Cs2RuCl4Br2 (I4/mmm)

Cs2RuCl4Br2 was built from Rb2RuCl4Br2 (I4/mmm) by replacing Rb by Cs.

Our DFT code relaxed the cell in PBEsol, with our DFT code's soft PAW datasets, plane waves to 420 eV, Gaussian smearing of 0.1 eV. A copy was also relaxed with the machine-learned potential MACE-MPA-0.

Computing times, on virtual CPUs of a shared AMD EPYC server
Method | k-points | One run
PBEsol (our DFT code) | 6×6×6 | 55 s on 1 CPU
r2SCAN (our DFT code) | 6×6×6 | 50 s on 1 CPU
MACE-MPA-0 | n/a | under 1 s on 1 CPU
One run is the wall time to compute the 9-atom cell from scratch, at fixed geometry with those k-points, plus any analysis of its bands, orbitals and charges, which differs between methods.

PBEsol often misses the gap of magnetic compounds like this one. The formation energy's elemental references include the Br2 molecule. Bulk Cs2RuCl4Br2 was computed with parallel spins. At its relaxed geometry under PBEsol, the lower of two antiparallel starts ends about 20 meV per magnetic atom higher, and no other order was tried. A review of the runs doubts the band gap from r2SCAN (our DFT code), as the run may have ended in a false, metastable or unconverged electronic or spin state.

data_Cs2RuCl4Br2
_symmetry_space_group_name_H-M 'I4/mmm'
_symmetry_Int_Tables_number 139
_cell_length_a 7.373
_cell_length_b 7.373
_cell_length_c 9.952
_cell_angle_alpha 90
_cell_angle_beta 90
_cell_angle_gamma 90
loop_
_atom_site_label
_atom_site_fract_x
_atom_site_fract_y
_atom_site_fract_z
Cl1 0.2229 0.2229 0
Br1 0 0 0.2485
Cs1 0 0.5 0.25
Ru1 0 0 0

Property | Method and value
Formation energy (eV/atom) | PBEsol gives −1.277, MACE-MPA-0 gives −1.327
Spin moment per atom (μB) | PBEsol gives 0.22
Volume per atom (Å³) | PBEsol gives 30.06, MACE-MPA-0 gives 35.06
Bulk modulus (GPa) | PBEsol gives 12, MACE-MPA-0 gives 8

It has no band gap in PBEsol, and the states at the Fermi level are mainly Ru d. LDA in the program VASP disagrees on the volume per atom, giving 27.28 Å³. The hybrid HSE06 in our DFT code has no result, as its electronic state failed the program's own checks. The hybrid HSE06 in the program VASP has no result, as it failed a test of convergence.

At 0 K, PBEsol finds no imaginary vibration at the zone centre, though r2SCAN in our DFT code finds almost no stiffness against one strain.